Relaxed structures: Ti2Rh2Co2ZnAl

The Co and Rh atoms of Ti2Rh2Co2ZnAl were arranged in different patterns on the sites that they share. All patterns used one cell of 16 atoms with 8 of these sites, and the atoms and the lattice relaxed.

Ti2Rh2Co2ZnAl (Pmmm), relaxed in r2SCAN:
{"group": "Pmmm", "cell": {"a": 4.168, "b": 4.183, "c": 5.967}, "sites": [["Al", "1c", 0, 0, 0.5], ["Co", "2r", 0, 0.5, 0.2544], ["Rh", "2s", 0.5, 0, 0.2525], ["Ti", "1a", 0, 0, 0], ["Ti", "1h", 0.5, 0.5, 0.5], ["Zn", "1f", 0.5, 0.5, 0]]}

Ti2Rh2Co2ZnAl (Pmmm), relaxed in PBEsol:
{"group": "Pmmm", "cell": {"a": 4.15, "b": 4.165, "c": 5.941}, "sites": [["Al", "1c", 0, 0, 0.5], ["Co", "2r", 0, 0.5, 0.2541], ["Rh", "2s", 0.5, 0, 0.2522], ["Ti", "1a", 0, 0, 0], ["Ti", "1h", 0.5, 0.5, 0.5], ["Zn", "1f", 0.5, 0.5, 0]]}

Ti2Rh2Co2ZnAl (Imma), relaxed in PBEsol:
{"group": "Imma", "cell": {"a": 5.91, "b": 11.725, "c": 5.901}, "sites": [["Al", "4a", 0, 0, 0], ["Co", "8g", 0.25, 0.1217, 0.25], ["Rh", "8g", 0.25, 0.1256, 0.75], ["Ti", "4b", 0, 0, 0.5], ["Ti", "4e", 0, 0.25, 0.021], ["Zn", "4e", 0, 0.25, 0.4814]]}

Ti2Rh2Co2ZnAl (P4mm), spin-polarized, relaxed in r2SCAN:
{"group": "P4mm", "cell": {"a": 4.191, "c": 5.952}, "sites": [["Al", "1b", 0.5, 0.5, 0.4894], ["Co", "2c", 0, 0.5, 0.2524], ["Rh", "2c", 0, 0.5, 0.7465], ["Ti", "1a", 0, 0, 0.4851], ["Ti", "1b", 0.5, 0.5, 0.0128], ["Zn", "1a", 0, 0, 0.0149]]}

Ti2Rh2Co2ZnAl (P4mm), spin-polarized, relaxed in PBEsol:
{"group": "P4mm", "cell": {"a": 4.173, "c": 5.87}, "sites": [["Al", "1b", 0.5, 0.5, 0.4897], ["Co", "2c", 0, 0.5, 0.2524], ["Rh", "2c", 0, 0.5, 0.747], ["Ti", "1a", 0, 0, 0.483], ["Ti", "1b", 0.5, 0.5, 0.0141], ["Zn", "1a", 0, 0, 0.0144]]}
